Relaxed structures: NiAl2

Films of NiAl2 with (010) faces were cut to different thicknesses. Each has the bulk's composition, and bare surfaces. The in-plane lattice was held at the bulk's, and all atoms relaxed.

NiAl2 (P21/m), relaxed in PBE (VASP):
{"group": "P2_1/m", "cell": {"a": 4.462, "b": 2.805, "c": 6.576, "beta": 92.54}, "sites": [["Al", "2e", 0.2468, 0.75, 0.5202], ["Al", "2e", 0.3719, 0.25, 0.1551], ["Ni", "2e", 0.0959, 0.25, 0.818]]}

The (010) surface of NiAl2 (P21/m), 4.2 Å film, relaxed in PBE (VASP):
9
Lattice="6.5764 0.001 0 -0.1983 4.4575 0 0 0 15.8106" pbc="T T F"
Al 3.067 3.358 6.378
Al 0.958 1.699 6.533
Ni 5.347 0.423 6.705
Al 3.289 1.06 7.905
Al 5.408 2.747 7.905
Ni 1.007 4.051 7.905
Ni 5.347 0.423 9.106
Al 0.958 1.699 9.278
Al 3.067 3.358 9.432

The (010) surface of NiAl2 (P21/m), 5.6 Å film, relaxed in PBE (VASP):
12
Lattice="6.5764 0.001 0 -0.1983 4.4575 0 0 0 17.2159" pbc="T T F"
Al 3.702 3.582 6.471
Al 1.396 2.122 6.594
Ni 5.839 1.004 7.076
Ni 1.488 4.379 7.336
Al 3.698 1.197 8.026
Al 5.892 3.293 7.99
Al 0.487 1.166 9.226
Al 2.68 3.262 9.19
Ni 4.89 0.08 9.88
Ni 0.539 3.454 10.14
Al 4.983 2.337 10.622
Al 2.676 0.877 10.745

The (010) surface of NiAl2 (P21/m), 7.0 Å film, relaxed in PBE (VASP):
15
Lattice="6.5764 0.001 0 -0.1983 4.4575 0 0 0 18.6212" pbc="T T F"
Al 3.495 3.664 6.433
Al 1.233 1.949 6.527
Ni 5.642 0.665 6.994
Ni 1.294 4.219 7.297
Al 5.747 2.917 7.799
Al 3.497 1.272 8.003
Al -0.021 0.676 9.311
Al 1.644 2.994 9.311
Ni 3.949 3.607 9.311
Al 3.497 1.272 10.618
Al 5.747 2.917 10.822
Ni 1.294 4.219 11.324
Ni 5.642 0.665 11.627
Al 1.233 1.949 12.094
Al 3.495 3.664 12.188
